Relaxed structures: Rh7Ni2

Films of Rh7Ni2 were cut with (0001) or (10-10) faces. Each has the bulk's composition, and bare surfaces. Indices refer to the conventional cell of the ordered crystal (P-31m). On the cubic axes of the simpler crystal in which Ni and Rh aren't told apart, (0001) is of the type {111} and (10-10) is of the type {110}. The in-plane lattice was held at the bulk's, and all atoms relaxed.

The (0001) surface of Rh7Ni2 (P-31m), 12.8 Å film, spin-polarized, relaxed in r2SCAN:
18
Lattice="4.6012 0 0 -2.3006 3.9847 0 0 0 23.6244" pbc="T T F"
Rh 1.563 0 6.502
Rh -0.781 1.353 6.502
Rh 1.519 2.632 6.502
Rh 0 0 8.561
Ni 2.301 1.328 8.565
Ni 0 2.656 8.565
Rh 3.077 0 10.694
Rh 0.762 1.32 10.694
Rh -1.538 2.664 10.694
Rh 1.525 0 12.93
Rh -0.762 1.32 12.93
Rh 1.538 2.664 12.93
Rh 0 0 15.064
Ni 2.301 1.328 15.06
Ni 0 2.656 15.06
Rh 3.039 0 17.122
Rh 0.781 1.353 17.122
Rh -1.519 2.632 17.122

The (0001) surface of Rh7Ni2 (P-31m), 12.8 Å film, spin-polarized, relaxed in PBEsol:
18
Lattice="4.5767 0 0 -2.2884 3.9636 0 0 0 23.6244" pbc="T T F"
Rh 1.545 0 6.542
Rh -0.773 1.338 6.542
Rh 1.516 2.625 6.542
Rh 0 0 8.592
Ni 2.288 1.321 8.618
Ni 0 2.642 8.618
Rh 3.054 0 10.71
Rh 0.761 1.319 10.71
Rh -1.527 2.645 10.71
Rh 1.523 0 12.914
Rh -0.761 1.319 12.914
Rh 1.527 2.645 12.914
Rh 0 0 15.033
Ni 2.288 1.321 15.007
Ni 0 2.642 15.007
Rh 3.031 0 17.082
Rh 0.773 1.338 17.082
Rh -1.516 2.625 17.082

The (0001) surface of Rh7Ni2 (P-31m), 12.8 Å film, spin-polarized, relaxed in r2SCAN+rVV10:
18
Lattice="4.5853 0 0 -2.2926 3.971 0 0 0 23.6244" pbc="T T F"
Rh 1.557 0 6.516
Rh -0.779 1.348 6.516
Rh 1.514 2.622 6.516
Rh 0 0 8.571
Ni 2.293 1.324 8.577
Ni 0 2.647 8.577
Rh 3.065 0 10.698
Rh 0.76 1.317 10.698
Rh -1.532 2.654 10.698
Rh 1.521 0 12.926
Rh -0.76 1.317 12.926
Rh 1.532 2.654 12.926
Ni 2.293 1.324 15.047
Ni 0 2.647 15.047
Rh 0 0 15.053
Rh 3.028 0 17.109
Rh 0.779 1.348 17.109
Rh -1.514 2.622 17.109

The (10-10) surface of Rh7Ni2 (P-31m), 7.9 Å film, spin-polarized, relaxed in r2SCAN:
18
Lattice="4.6012 0 0 0 6.485 0 0 0 19.6155" pbc="T T F"
Rh 1.503 2.148 6.581
Rh 3.098 4.337 6.581
Ni 0 0 6.75
Rh 2.301 0 7.808
Rh 3.822 2.131 7.807
Rh 0.779 4.354 7.807
Rh 1.519 2.128 9.127
Rh 3.082 4.357 9.127
Ni 0 0 9.164
Ni 2.301 0 10.451
Rh 3.82 2.128 10.489
Rh 0.782 4.357 10.489
Rh 0 0 11.807
Rh 1.521 2.131 11.808
Rh 3.08 4.354 11.808
Ni 2.301 0 12.866
Rh 3.804 2.148 13.035
Rh 0.797 4.337 13.035

The (10-10) surface of Rh7Ni2 (P-31m), 7.9 Å film, spin-polarized, relaxed in PBEsol:
18
Lattice="4.5767 0 0 0 6.411 0 0 0 19.6155" pbc="T T F"
Rh 1.508 2.144 6.596
Rh 3.068 4.267 6.596
Ni 0 0 6.765
Rh 2.288 0 7.799
Rh 3.812 2.096 7.821
Rh 0.765 4.315 7.821
Rh 1.515 2.108 9.139
Rh 3.062 4.303 9.139
Ni 0 0 9.201
Ni 2.288 0 10.414
Rh 3.803 2.108 10.476
Rh 0.774 4.303 10.476
Rh 0 0 11.816
Rh 1.523 2.096 11.795
Rh 3.053 4.315 11.795
Ni 2.288 0 12.85
Rh 3.797 2.144 13.02
Rh 0.78 4.267 13.02

The (10-10) surface of Rh7Ni2 (P-31m), 7.9 Å film, spin-polarized, relaxed in r2SCAN+rVV10:
18
Lattice="4.5853 0 0 0 6.4612 0 0 0 19.6155" pbc="T T F"
Rh 1.499 2.14 6.584
Rh 3.087 4.321 6.584
Ni 0 0 6.752
Rh 2.293 0 7.817
Rh 3.809 2.123 7.814
Rh 0.776 4.338 7.814
Rh 1.514 2.121 9.13
Rh 3.071 4.341 9.13
Ni 0 0 9.165
Ni 2.293 0 10.45
Rh 3.807 2.121 10.486
Rh 0.779 4.341 10.486
Rh 0 0 11.799
Rh 1.517 2.123 11.802
Rh 3.068 4.338 11.802
Ni 2.293 0 12.863
Rh 3.791 2.14 13.032
Rh 0.794 4.321 13.032
